Relaxed structures: AgInS2

In AgInS2, every In atom was replaced by Al or Ga. Each began in the structure of AgInS2, and the atoms and the lattice relaxed within its symmetry.

AgAlS2 (I-42d), relaxed in PBE (GPAW):
{"group": "I-42d", "cell": {"a": 5.745, "c": 10.519}, "sites": [["Ag", "4a", 0, 0, 0], ["Al", "4b", 0, 0, 0.5], ["S", "8d", 0.2068, 0.75, 0.625]]}

AgGaS2 (I-42d), held on the lattice of AgInS2, relaxed in PBEsol (VASP):
{"group": "I-42d", "cell": {"a": 5.801, "c": 11.34}, "sites": [["Ag", "4a", 0, 0, 0], ["Ga", "4b", 0, 0, 0.5], ["S", "8d", 0.2134, 0.75, 0.625]]}

AgGaS2 (I-42d), held on the lattice of AgInS2, relaxed in PBE (GPAW):
{"group": "I-42d", "cell": {"a": 5.922, "c": 11.481}, "sites": [["Ag", "4a", 0, 0, 0], ["Ga", "4b", 0, 0, 0.5], ["S", "8d", 0.21, 0.75, 0.625]]}
